Relaxed structures from a DFT study of H on N's site in BN (F-43m)

They can include metastable forms and reference structures, such as a clean host or a free molecule. Learned potentials proposed many of the starting structures, and made any amorphous part.

A periodic cell (B64HN63, charge +2), relaxed in HSE06:
128
Lattice="-7.2194 0 7.2194 0 7.2194 7.2194 -7.2194 7.2194 0" pbc="T T T"
B -1.825 3.629 1.819
B -3.595 5.399 1.815
B -0.139 1.944 1.948
B -5.306 7.111 1.909
N -2.71 2.709 2.707
N -4.511 4.511 2.705
N -6.314 6.327 2.694
N -8.111 8.124 2.696
B -1.825 1.821 3.629
B -3.61 3.612 3.61
B -0.016 3.628 3.629
B -9.022 5.413 3.61
B -5.401 5.399 3.623
B -1.808 5.413 3.61
B -7.211 7.223 3.623
B -3.595 7.204 3.623
B -5.419 9.016 3.624
N -4.511 2.708 4.508
N -6.314 4.511 4.51
N -2.708 4.511 4.51
N -8.118 6.319 4.506
N -4.512 6.315 4.511
N -9.926 8.122 4.51
N -6.317 8.121 4.512
N -8.124 9.927 4.512
B -3.592 1.818 5.397
B -9.022 3.607 5.416
B -5.4 3.626 5.397
B -1.807 3.61 5.413
B -10.828 5.413 5.415
B -7.217 5.416 5.418
B -3.61 5.413 5.412
B -0.014 5.395 5.396
B -9.02 7.218 5.418
B -5.414 7.218 5.422
B -1.823 7.203 5.396
B -7.219 9.023 5.423
B -3.612 9.021 5.418
B -5.414 10.824 5.418
N -6.312 2.693 6.328
N -8.117 4.506 6.319
N -4.511 4.513 6.312
N -9.929 6.318 6.318
N -6.316 6.316 6.315
N -2.709 6.314 6.313
N -11.739 8.122 6.324
N -8.121 8.121 6.315
N -4.512 8.12 6.315
N -9.925 9.927 6.313
N -6.317 9.925 6.315
N -8.123 11.728 6.313
B -5.285 1.926 7.095
B -0.127 7.084 7.089
B -7.211 3.621 7.227
B -3.592 3.626 7.202
B -9.02 5.415 7.221
B -5.414 5.422 7.219
B -1.823 5.395 7.202
B -10.815 7.222 7.226
B -7.217 7.22 7.221
B -3.618 7.218 7.22
B -9.016 9.022 7.22
B -5.416 9.021 7.222
B -1.817 9.016 7.227
B -7.218 10.819 7.22
B -3.611 10.824 7.221
B -5.418 12.618 7.226
N -8.11 2.695 8.126
N -9.927 4.511 8.123
N -6.316 4.513 8.12
N -11.74 6.325 8.123
N -8.121 6.316 8.12
N -4.512 6.316 8.119
H -13.475 8.08 8.134
N -9.925 8.12 8.12
N -6.317 8.12 8.12
N -2.709 8.12 8.12
N -11.741 9.915 8.119
N -8.121 9.925 8.119
N -4.512 9.925 8.12
N -9.926 11.73 8.12
N -6.316 11.728 8.12
N -8.111 13.545 8.118
B -5.42 3.623 9.018
B -7.219 5.422 9.024
B -3.613 5.417 9.024
B -9.016 7.218 9.024
B -5.416 7.22 9.022
B -1.819 7.225 9.018
B -10.814 9.017 9.02
B -7.217 9.021 9.022
B -3.618 9.023 9.024
B -9.019 10.824 9.024
B -5.414 10.82 9.024
B -7.212 12.619 9.02
N -8.125 4.513 9.926
N -9.926 6.315 9.925
N -6.317 6.316 9.925
N -11.742 8.119 9.914
N -8.121 8.12 9.925
N -4.512 8.121 9.925
N -13.54 9.916 9.916
N -9.929 9.922 9.922
N -6.316 9.925 9.925
N -11.734 11.727 9.922
N -8.118 11.733 9.922
N -9.922 13.538 9.922
B -5.415 5.417 10.825
B -7.219 7.218 10.821
B -3.612 7.219 10.825
B -9.02 9.021 10.826
B -5.414 9.023 10.821
B -10.829 10.827 10.829
B -7.217 10.824 10.827
N -8.124 6.314 11.727
N -9.927 8.119 11.729
N -6.316 8.12 11.728
N -11.734 9.922 11.726
N -8.117 9.921 11.734
N -13.537 11.73 11.729
N -9.926 11.73 11.73
N -11.734 13.538 11.732
B -5.42 7.224 12.619
B -7.211 9.016 12.622
N -8.109 8.116 13.547
N -9.921 9.921 13.539
N -11.733 11.733 13.538
N -13.539 13.543 13.543

A periodic cell (B64HN63, charge +2), relaxed in DD-RSH-CAM:
128
Lattice="-7.2194 0 7.2194 0 7.2194 7.2194 -7.2194 7.2194 0" pbc="T T T"
B -1.826 3.63 1.819
B -3.595 5.398 1.816
B -0.141 1.946 1.95
B -5.303 7.109 1.912
N -2.71 2.709 2.707
N -4.511 4.51 2.706
N -6.313 6.326 2.694
N -8.112 8.125 2.696
B -1.825 1.821 3.63
B -3.61 3.611 3.61
B -0.017 3.629 3.63
B -9.022 5.413 3.61
B -5.401 5.398 3.624
B -1.808 5.413 3.61
B -7.211 7.223 3.623
B -3.595 7.204 3.624
B -5.419 9.015 3.623
N -4.51 2.708 4.508
N -6.314 4.511 4.51
N -2.708 4.511 4.51
N -8.117 6.319 4.506
N -4.511 6.314 4.511
N -9.926 8.122 4.51
N -6.317 8.121 4.512
N -8.124 9.928 4.513
B -3.592 1.818 5.396
B -9.022 3.607 5.416
B -5.4 3.626 5.396
B -1.807 3.61 5.413
B -10.829 5.413 5.415
B -7.217 5.416 5.418
B -3.609 5.413 5.412
B -0.015 5.394 5.395
B -9.02 7.218 5.418
B -5.414 7.218 5.423
B -1.823 7.202 5.395
B -7.219 9.023 5.423
B -3.612 9.021 5.418
B -5.414 10.824 5.418
N -6.311 2.694 6.327
N -8.117 4.505 6.319
N -4.511 4.513 6.312
N -9.93 6.318 6.318
N -6.316 6.316 6.315
N -2.71 6.314 6.312
N -11.739 8.123 6.324
N -8.121 8.121 6.315
N -4.512 8.12 6.315
N -9.924 9.927 6.312
N -6.317 9.925 6.315
N -8.123 11.727 6.312
B -5.283 1.928 7.093
B -0.129 7.082 7.087
B -7.211 3.621 7.227
B -3.592 3.626 7.202
B -9.02 5.415 7.221
B -5.415 5.422 7.219
B -1.823 5.394 7.202
B -10.815 7.222 7.226
B -7.217 7.22 7.221
B -3.618 7.218 7.22
B -9.016 9.022 7.22
B -5.416 9.021 7.221
B -1.817 9.016 7.228
B -7.218 10.819 7.22
B -3.611 10.824 7.221
B -5.419 12.619 7.226
N -8.111 2.695 8.127
N -9.927 4.511 8.123
N -6.316 4.512 8.12
N -11.74 6.324 8.124
N -8.121 6.316 8.12
N -4.512 6.316 8.119
H -13.476 8.08 8.135
N -9.925 8.12 8.12
N -6.317 8.12 8.12
N -2.708 8.12 8.12
N -11.74 9.916 8.118
N -8.121 9.925 8.119
N -4.512 9.925 8.12
N -9.926 11.73 8.12
N -6.316 11.728 8.12
N -8.111 13.544 8.117
B -5.421 3.623 9.018
B -7.219 5.422 9.024
B -3.613 5.417 9.024
B -9.016 7.218 9.024
B -5.416 7.22 9.022
B -1.818 7.225 9.017
B -10.815 9.016 9.02
B -7.217 9.021 9.022
B -3.618 9.023 9.024
B -9.019 10.824 9.024
B -5.415 10.819 9.024
B -7.211 12.619 9.019
N -8.125 4.514 9.926
N -9.926 6.314 9.925
N -6.317 6.316 9.925
N -11.741 8.118 9.914
N -8.121 8.12 9.925
N -4.512 8.121 9.925
N -13.541 9.916 9.916
N -9.929 9.922 9.922
N -6.316 9.925 9.925
N -11.734 11.726 9.921
N -8.117 11.733 9.922
N -9.922 13.538 9.921
B -5.415 5.417 10.826
B -7.219 7.218 10.82
B -3.612 7.219 10.825
B -9.02 9.021 10.826
B -5.414 9.023 10.821
B -10.829 10.827 10.829
B -7.217 10.824 10.827
N -8.124 6.314 11.727
N -9.927 8.119 11.729
N -6.316 8.12 11.728
N -11.734 9.921 11.726
N -8.117 9.921 11.735
N -13.538 11.73 11.729
N -9.926 11.73 11.729
N -11.734 13.538 11.733
B -5.42 7.224 12.619
B -7.211 9.016 12.622
N -8.11 8.115 13.547
N -9.921 9.921 13.539
N -11.734 11.733 13.538
N -13.54 13.542 13.542

A periodic cell (B64HN63, charge +1, atomic moments summing to 0.7 μB), relaxed in r2SCAN:
128
Lattice="-7.2194 0 7.2194 0 7.2194 7.2194 -7.2194 7.2194 0" pbc="T T T"
B -3.605 3.605 0.003
B -1.807 3.615 1.812
B -3.598 5.403 1.814
B -0.052 1.912 1.92
B -5.301 7.14 1.929
N -2.701 2.704 2.706
N -4.51 4.51 2.706
N -6.313 6.334 2.694
N -8.096 8.12 2.695
B -7.214 3.606 3.61
B -3.604 3.607 3.61
B -9.017 5.415 3.613
B -5.401 5.402 3.622
B -1.802 5.41 3.61
B -10.825 7.217 3.61
B -7.209 7.225 3.619
B -3.59 7.21 3.628
B -9.026 9.03 3.619
B -5.408 9.027 3.63
B -7.219 10.842 3.627
N -4.509 2.704 4.512
N -6.312 4.511 4.513
N -2.706 4.507 4.51
N -8.114 6.319 4.512
N -4.509 6.314 4.512
N -9.923 8.119 4.514
N -6.31 8.123 4.515
N -8.118 9.923 4.513
B -3.598 1.811 5.407
B -9.017 3.608 5.42
B -5.402 3.617 5.406
B -10.824 5.414 5.42
B -7.213 5.416 5.421
B -3.605 5.411 5.416
B -9.017 7.218 5.422
B -5.409 7.219 5.423
B -1.813 7.21 5.401
B -7.214 9.023 5.423
B -3.603 9.022 5.422
B -9.021 10.825 5.415
B -5.409 10.827 5.421
B -7.221 12.613 5.398
N -6.313 2.691 6.336
N -8.113 4.508 6.323
N -4.509 4.509 6.316
N -9.927 6.319 6.324
N -6.311 6.316 6.319
N -2.709 6.309 6.312
N -11.747 8.119 6.34
N -8.117 8.121 6.319
N -4.506 8.12 6.318
N -9.924 9.923 6.317
N -6.312 9.925 6.318
N -8.123 11.72 6.311
B -5.3 1.922 7.142
B -0.064 7.131 7.131
B -7.209 3.612 7.232
B -3.591 3.623 7.214
B -9.017 5.415 7.225
B -5.409 5.418 7.224
B -10.822 7.225 7.231
B -7.213 7.219 7.224
B -3.607 7.215 7.22
B -9.015 9.022 7.224
B -5.41 9.021 7.223
B -1.798 9.007 7.219
B -7.218 10.823 7.219
B -9.032 12.617 7.213
B -5.426 12.627 7.215
H -13.774 7.826 7.817
N -8.095 2.69 8.127
N -9.923 4.512 8.124
N -6.31 4.512 8.126
N -11.749 6.338 8.126
N -8.117 6.316 8.124
N -4.507 6.315 8.123
N -9.923 8.122 8.125
N -6.312 8.12 8.123
N -2.7 8.117 8.12
N -11.726 9.928 8.132
N -8.118 9.924 8.122
N -4.507 9.924 8.122
N -9.926 11.725 8.124
N -6.315 11.729 8.12
N -8.135 13.513 8.109
B -5.409 3.625 9.034
B -7.214 5.418 9.028
B -9.015 7.219 9.028
B -5.41 7.218 9.026
B -1.799 7.214 9.012
B -10.81 9.024 9.031
B -7.214 9.021 9.026
B -3.607 9.019 9.024
B -9.015 10.827 9.028
B -5.413 10.822 9.023
B -10.823 12.637 9.028
B -7.219 12.628 9.011
N -8.118 4.509 9.926
N -9.925 6.314 9.926
N -6.312 6.315 9.927
N -11.725 8.127 9.932
N -8.118 8.12 9.927
N -4.507 8.12 9.927
N -13.523 9.937 9.941
N -9.921 9.926 9.929
N -6.313 9.924 9.927
N -11.724 11.733 9.93
N -8.113 11.733 9.927
N -9.916 13.539 9.927
B -7.218 7.214 10.828
B -9.016 9.022 10.832
B -5.412 9.019 10.827
B -10.821 10.831 10.836
B -12.628 12.635 10.832
N -8.123 6.308 11.723
N -9.926 8.12 11.728
N -6.315 8.117 11.731
N -11.723 9.927 11.736
N -8.113 9.925 11.735
N -13.531 11.725 11.728
N -9.919 11.732 11.735
N -11.726 13.538 11.734
B -5.425 7.21 12.63
B -7.22 9.007 12.632
N -8.137 8.107 13.513
N -9.916 9.924 13.542
N -11.726 11.733 13.542
N -13.542 13.503 13.505
